Magnetic moments of Nd2Mn4Al3 (Cmce)

The starting structure is that of Er2Al3Ge4 (Cmce), with Er replaced by Nd, and Ge replaced by Mn.

Method
VASP relaxed the atoms and the lattice in PBE, with PBE PAW potentials (Al, Mn_pv, Nd_3), a 520 eV cutoff, Gaussian smearing of 0.1 eV and 5×5×4 k-points along the computed cell's own vectors. The spins are collinear and spin–orbit coupling is left out, so no moment has an orbital part. An atom's moment is the part within a sphere round it, so the atoms' moments needn't add up to the cell's. In a test, such moments on V to Ni lay typically 0.2 to 0.4 μB from measured ordered moments. In a test, a search of spin orders like the one below ended with antiparallel spins for three in four known antiferromagnets, and with parallel ones for seven in eight ferromagnets.

Computing times, on virtual CPUs of a shared Intel Xeon server
Method | k-points | Work | Runs | Total CPU time
PBE (VASP) | 5×5×4 | 1 cell of 18 atoms, relaxed | 6 | 4.4 h
A total includes any relaxation, mostly from another method's geometry, and further runs for band edges, spin states, other properties or references, whose cells and meshes can differ.

The 4f electrons of Nd are frozen in the core, as in Nd³⁺, so no computed moment includes theirs. By Hund's rules the free ion has 3.27 μB, from spin and orbit together, and a crystal's field can lower that. The PBE formation energy is against the pure elements, each relaxed by the same method, and has no fitted corrections. In a test on known compounds, such values lay typically 0.05 eV per atom from measured enthalpies, and over 0.18 in one case of ten. It doesn't show whether the crystal is stable against other compounds.

Structure
The crystal is orthorhombic (Cmce). Its 18-atom cell in POSCAR format:
Nd2Mn4Al3
1.0
2.8402 -7.9927 0
2.8402 7.9927 0
0 0 7.3291
Al Mn Nd
6 8 4
Direct
0 0 0
0.5 0.5 0.5
0.0159 0.4841 0.25
0.4841 0.0159 0.75
0.9841 0.5159 0.75
0.5159 0.9841 0.25
0.1759 0.3241 0.25
0.3241 0.1759 0.75
0.8241 0.6759 0.75
0.6759 0.8241 0.25
0.1682 0.8318 0.0031
0.8318 0.1682 0.9969
0.3318 0.6682 0.5031
0.6682 0.3318 0.4969
0.1082 0.8918 0.4165
0.8918 0.1082 0.5835
0.3918 0.6082 0.9165
0.6082 0.3918 0.0835

Spin moments in μB, without the 4f electrons of Nd, in the same order of atoms:
PBE: −0.06 −0.06 −0.05 −0.05 −0.05 −0.05 2.78 2.78 2.78 2.78 2.87 2.87 2.87 2.87 −0.18 −0.18 −0.18 −0.18

Results
Net spin moment of the 18-atom cell, without the 4f electrons of Nd: PBE gives 21.55 μB
Formation energy: PBE gives −0.034 eV/atom
Volume: PBE gives 18.49 Å³ per atom

In PBE the state given has parallel spins, and no gap or one of under 0.1 eV. Its spins started with sizes of 4 μB on Mn. The crystal was first relaxed from a start with parallel spins, and two other patterns of signs were then tried at that geometry. The first state is the one given. The nearest other had antiparallel spins that cancel, and lay 55 meV per atom of Mn above it. An order that wasn't tried may lie lower. The relaxation kept the symmetry of the atoms and their starting spins. Any distortions of under 0.02 Å were then averaged out.